Relaxed structures: Sr2Ca6Ir

In Sr2Ca6Ir, one Ir atom in 4 was replaced by Cu, Pd or Pt. All runs used one cell of 36 atoms, in which the atoms and the lattice relaxed.

Cu substituting for Ir in Sr2Ca6Ir (Fm-3m), 1 in 4, relaxed in r2SCAN:
{"group": "Pm-3m", "cell": {"a": 11.447}, "sites": [["Ca", "6e", 0, 0, 0.251], ["Ca", "6f", 0.2422, 0.5, 0.5], ["Ca", "12h", 0, 0.2581, 0.5], ["Cu", "1a", 0, 0, 0], ["Ir", "3c", 0, 0.5, 0.5], ["Sr", "8g", 0.2493, 0.2493, 0.2493]]}

Cu substituting for Ir in Sr2Ca6Ir (Fm-3m), 1 in 4, relaxed in PBEsol:
{"group": "Pm-3m", "cell": {"a": 11.232}, "sites": [["Ca", "6e", 0, 0, 0.2515], ["Ca", "6f", 0.2439, 0.5, 0.5], ["Ca", "12h", 0, 0.2564, 0.5], ["Cu", "1a", 0, 0, 0], ["Ir", "3c", 0, 0.5, 0.5], ["Sr", "8g", 0.2495, 0.2495, 0.2495]]}

Cu substituting for Ir in Sr2Ca6Ir (Fm-3m), 1 in 4, relaxed in HSE06:
{"group": "Pm-3m", "cell": {"a": 11.521}, "sites": [["Ca", "6e", 0, 0, 0.2534], ["Ca", "6f", 0.2414, 0.5, 0.5], ["Ca", "12h", 0, 0.2589, 0.5], ["Cu", "1a", 0, 0, 0], ["Ir", "3c", 0, 0.5, 0.5], ["Sr", "8g", 0.2492, 0.2492, 0.2492]]}

Pd substituting for Ir in Sr2Ca6Ir (Fm-3m), 1 in 4, relaxed in r2SCAN:
{"group": "Pm-3m", "cell": {"a": 11.443}, "sites": [["Ca", "6e", 0, 0, 0.249], ["Ca", "6f", 0.2422, 0.5, 0.5], ["Ca", "12h", 0, 0.258, 0.5], ["Ir", "3c", 0, 0.5, 0.5], ["Pd", "1a", 0, 0, 0], ["Sr", "8g", 0.2495, 0.2495, 0.2495]]}

Pd substituting for Ir in Sr2Ca6Ir (Fm-3m), 1 in 4, relaxed in PBEsol:
{"group": "Pm-3m", "cell": {"a": 11.232}, "sites": [["Ca", "6e", 0, 0, 0.2501], ["Ca", "6f", 0.2438, 0.5, 0.5], ["Ca", "12h", 0, 0.2563, 0.5], ["Ir", "3c", 0, 0.5, 0.5], ["Pd", "1a", 0, 0, 0], ["Sr", "8g", 0.2495, 0.2495, 0.2495]]}

Pd substituting for Ir in Sr2Ca6Ir (Fm-3m), 1 in 4, relaxed in HSE06:
{"group": "Pm-3m", "cell": {"a": 11.512}, "sites": [["Ca", "6e", 0, 0, 0.2497], ["Ca", "6f", 0.2415, 0.5, 0.5], ["Ca", "12h", 0, 0.2587, 0.5], ["Ir", "3c", 0, 0.5, 0.5], ["Pd", "1a", 0, 0, 0], ["Sr", "8g", 0.2495, 0.2495, 0.2495]]}

Pt substituting for Ir in Sr2Ca6Ir (Fm-3m), 1 in 4, relaxed in r2SCAN:
{"group": "Pm-3m", "cell": {"a": 11.439}, "sites": [["Ca", "6e", 0, 0, 0.2466], ["Ca", "6f", 0.2422, 0.5, 0.5], ["Ca", "12h", 0, 0.2579, 0.5], ["Ir", "3c", 0, 0.5, 0.5], ["Pt", "1a", 0, 0, 0], ["Sr", "8g", 0.2501, 0.2501, 0.2501]]}

Pt substituting for Ir in Sr2Ca6Ir (Fm-3m), 1 in 4, relaxed in PBEsol:
{"group": "Pm-3m", "cell": {"a": 11.231}, "sites": [["Ca", "6e", 0, 0, 0.248], ["Ca", "6f", 0.2438, 0.5, 0.5], ["Ca", "12h", 0, 0.2563, 0.5], ["Ir", "3c", 0, 0.5, 0.5], ["Pt", "1a", 0, 0, 0], ["Sr", "8g", 0.2501, 0.2501, 0.2501]]}

Pt substituting for Ir in Sr2Ca6Ir (Fm-3m), 1 in 4, relaxed in HSE06:
{"group": "Pm-3m", "cell": {"a": 11.507}, "sites": [["Ca", "6e", 0, 0, 0.2467], ["Ca", "6f", 0.2416, 0.5, 0.5], ["Ca", "12h", 0, 0.2585, 0.5], ["Ir", "3c", 0, 0.5, 0.5], ["Pt", "1a", 0, 0, 0], ["Sr", "8g", 0.2501, 0.2501, 0.2501]]}
